Relaxed structures: CaPbTi2O6

One point defect at a time was put into CaPbTi2O6: O vacancy (site 1 of 4); O vacancy (site 4 of 4). The perfect cell has 30 atoms. Its lattice was held, and the atoms relaxed.

A neutral O vacancy (site 1 of 4) in CaPbTi2O6 (Pmm2), 30-atom cell, spin-polarized, relaxed in PBEsol (VASP):
29
Lattice="3.763 0 4.3935 0 7.5968 0 -7.5261 0 4.3935" pbc="T T T"
Ti -1.885 1.824 1.754
Ti -1.885 5.773 1.754
O -1.79 3.798 2.143
O 0.022 1.742 2.215
O -3.766 1.946 2.223
O -3.766 5.651 2.223
O 0.022 5.855 2.215
O -1.958 0 2.295
O 1.886 3.798 2.321
Pb -3.739 3.798 3.743
Ca -3.794 0 3.755
Ca -0.088 0 3.821
Pb -0.043 3.798 3.768
O 1.847 1.62 4.383
O -1.898 1.758 4.429
O -1.898 5.839 4.429
O 1.847 5.976 4.383
O -5.585 1.576 4.488
O -5.585 6.021 4.488
Ti -5.628 1.867 6.235
Ti -1.896 1.851 6.197
Ti -5.628 5.73 6.235
Ti -1.896 5.745 6.197
O -1.815 0 6.602
O -3.777 1.778 6.725
O -1.965 3.798 6.665
O -3.777 5.819 6.725
Pb -3.763 3.798 8.215
Ca -3.655 0 8.276

A neutral O vacancy (site 4 of 4) in CaPbTi2O6 (Pmm2), 30-atom cell, relaxed in PBEsol (VASP):
29
Lattice="3.763 0 4.3935 0 7.5968 0 -7.5261 0 4.3935" pbc="T T T"
Ti -1.869 1.843 1.852
Ti -1.869 5.754 1.852
O -3.769 1.84 2.246
O -1.89 3.798 2.188
O -3.769 5.757 2.246
O -1.816 0 2.348
O 1.876 0 2.318
O 0.042 1.917 2.285
O 0.042 5.68 2.285
Ca -3.778 0 3.734
Ca 0.012 0 3.828
Pb -3.762 3.798 3.756
Pb 0.188 3.798 3.768
O -5.641 1.64 4.429
O -1.911 1.715 4.429
O -1.911 5.882 4.429
O -5.641 5.956 4.429
O 1.91 1.624 4.494
O 1.91 5.973 4.494
Ti -5.647 1.784 6.177
Ti -1.892 1.864 6.181
Ti -1.892 5.733 6.181
Ti -5.647 5.812 6.177
O -1.949 0 6.63
O -3.802 1.927 6.638
O -1.887 3.798 6.614
O -3.802 5.67 6.638
Ca -3.757 0 8.154
Pb -3.933 3.798 8.157
